Relaxed structures: Sc6Si2Te3Se

One point defect at a time was put into Sc6Si2Te3Se: Sc-on-Si antisite; Se-on-Te antisite (site 1 of 2). The perfect cell has 36 atoms. Its lattice was held, and the atoms relaxed.

A neutral Sc-on-Si antisite in Sc6Si2Te3Se (P-1), 36-atom cell, relaxed in r2SCAN (doubtful: the cell, or its vacuum, may be too small for this result):
36
Lattice="-2.0543 -3.9846 7.859 -6.7622 -1.9923 -7.8735 8.8166 -5.9768 0.0145" pbc="T T T"
Si -1.225 -5.775 -6.559
Sc 1.296 -5.903 -5.741
Te -4.576 -3.934 -5.165
Sc -1.657 -4.002 -4.543
Se 1.018 -7.912 -3.88
Se 1.026 -3.925 -3.829
Sc 3.67 -7.939 -2.971
Sc -5.143 -5.902 -3.004
Te -2.179 -1.903 -2.627
Te -2.235 -6.01 -2.416
Sc 0.773 -9.905 -1.997
Sc 0.775 -5.919 -1.989
Si 3.274 -5.928 -1.245
Si -5.524 -3.944 -1.217
Sc -2.804 -8.694 -1.144
Sc -2.91 -3.697 -0.501
Sc 5.818 -5.959 -0.418
Te -0.183 -7.877 0.046
Te 8.705 -5.908 0.023
Te 0.014 -3.926 0.069
Sc -3.207 -6.689 0.515
Sc 2.952 -3.926 0.549
Sc 2.905 -7.9 0.555
Sc -6.152 -5.865 0.578
Si 5.495 -7.909 1.418
Sc -0.767 -1.921 2.073
Sc -0.611 -5.877 2.215
Sc -3.641 -4.442 2.632
Te 2.16 -9.912 2.696
Te 2.239 -5.923 2.703
Sc 5.151 -5.822 3.09
Se -1.027 -3.938 3.994
Te 4.702 -8.331 4.758
Sc 1.575 -7.942 4.832
Sc -1.227 -5.936 5.914
Si 1.365 -5.882 6.675

A neutral Sc-on-Si antisite in Sc6Si2Te3Se (P-1), 36-atom cell, relaxed in PBEsol (doubtful: the cell, or its vacuum, may be too small for this result):
36
Lattice="-2.0469 -3.9246 7.7581 -6.6593 -1.9624 -7.752 8.7062 -5.8869 -0.0062" pbc="T T T"
Si -1.196 -5.653 -6.476
Sc 1.309 -5.805 -5.647
Te -4.497 -3.871 -5.087
Sc -1.628 -3.963 -4.432
Se 1.027 -7.793 -3.831
Se 1.013 -3.856 -3.788
Sc 3.631 -7.817 -2.951
Sc -5.085 -5.815 -2.978
Te -2.15 -1.849 -2.571
Te -2.213 -5.924 -2.357
Sc 0.756 -9.749 -1.982
Sc 0.749 -5.826 -1.986
Sc -2.743 -8.584 -1.172
Si 3.235 -5.831 -1.234
Si -5.44 -3.895 -1.176
Sc -2.856 -3.65 -0.486
Sc 5.747 -5.864 -0.413
Te -0.18 -7.758 0.04
Te 8.58 -5.81 0
Te 0.011 -3.871 0.07
Sc 2.837 -7.78 0.546
Sc -3.169 -6.645 0.524
Sc 2.894 -3.862 0.548
Sc -6.097 -5.792 0.583
Si 5.406 -7.793 1.406
Sc -0.748 -1.893 2.059
Sc -0.575 -5.791 2.197
Sc -3.585 -4.378 2.619
Te 2.148 -9.764 2.659
Te 2.226 -5.83 2.663
Sc 5.099 -5.701 3.058
Se -1.046 -3.873 3.942
Te 4.639 -8.234 4.623
Sc 1.531 -7.813 4.739
Sc -1.242 -5.844 5.822
Si 1.342 -5.792 6.586

A neutral Se-on-Te antisite (site 1 of 2) in Sc6Si2Te3Se (P-1), 36-atom cell, relaxed in r2SCAN:
{"group": "P-1", "cell": {"a": 9.048, "b": 10.568, "c": 10.652, "alpha": 64.86, "beta": 86.54, "gamma": 65.24}, "sites": [["Sc", "2i", 0.0186, 0.2277, 0.7466], ["Sc", "2i", 0.0893, 0.2976, 0.375], ["Sc", "2i", 0.1265, 0.8089, 0.8523], ["Sc", "2i", 0.2025, 0.8628, 0.4867], ["Sc", "2i", 0.2456, 0.3678, 0.9606], ["Sc", "2i", 0.3131, 0.4285, 0.6015], ["Sc", "2i", 0.3366, 0.9099, 0.0644], ["Sc", "2i", 0.4214, 0.9649, 0.7076], ["Sc", "2i", 0.4646, 0.47, 0.1806], ["Se", "1a", 0, 0, 0], ["Se", "1g", 0, 0.5, 0.5], ["Se", "2i", 0.3361, 0.1657, 0.8351], ["Si", "2i", 0.1099, 0.054, 0.6125], ["Si", "2i", 0.2208, 0.6145, 0.7242], ["Si", "2i", 0.4423, 0.7215, 0.9447], ["Te", "2i", 0.1052, 0.558, 0.1159], ["Te", "2i", 0.2278, 0.1086, 0.2179], ["Te", "2i", 0.3332, 0.6662, 0.3338], ["Te", "2i", 0.4389, 0.2246, 0.4495]]}

A neutral Se-on-Te antisite (site 1 of 2) in Sc6Si2Te3Se (P-1), 36-atom cell, relaxed in PBEsol:
{"group": "P-1", "cell": {"a": 8.932, "b": 10.406, "c": 10.51, "alpha": 64.91, "beta": 86.8, "gamma": 65.32}, "sites": [["Sc", "2i", 0.0194, 0.2295, 0.7467], ["Sc", "2i", 0.09, 0.2986, 0.3752], ["Sc", "2i", 0.1241, 0.8101, 0.8545], ["Sc", "2i", 0.204, 0.8624, 0.4854], ["Sc", "2i", 0.245, 0.3663, 0.9607], ["Sc", "2i", 0.3128, 0.4274, 0.602], ["Sc", "2i", 0.337, 0.911, 0.0652], ["Sc", "2i", 0.4222, 0.9663, 0.7076], ["Sc", "2i", 0.4627, 0.4706, 0.1818], ["Se", "1a", 0, 0, 0], ["Se", "1g", 0, 0.5, 0.5], ["Se", "2i", 0.3374, 0.1653, 0.8355], ["Si", "2i", 0.1099, 0.0533, 0.6126], ["Si", "2i", 0.2206, 0.6158, 0.725], ["Si", "2i", 0.4421, 0.721, 0.9445], ["Te", "2i", 0.1056, 0.5571, 0.1158], ["Te", "2i", 0.2277, 0.1088, 0.2186], ["Te", "2i", 0.3332, 0.6656, 0.3343], ["Te", "2i", 0.4393, 0.2247, 0.4494]]}
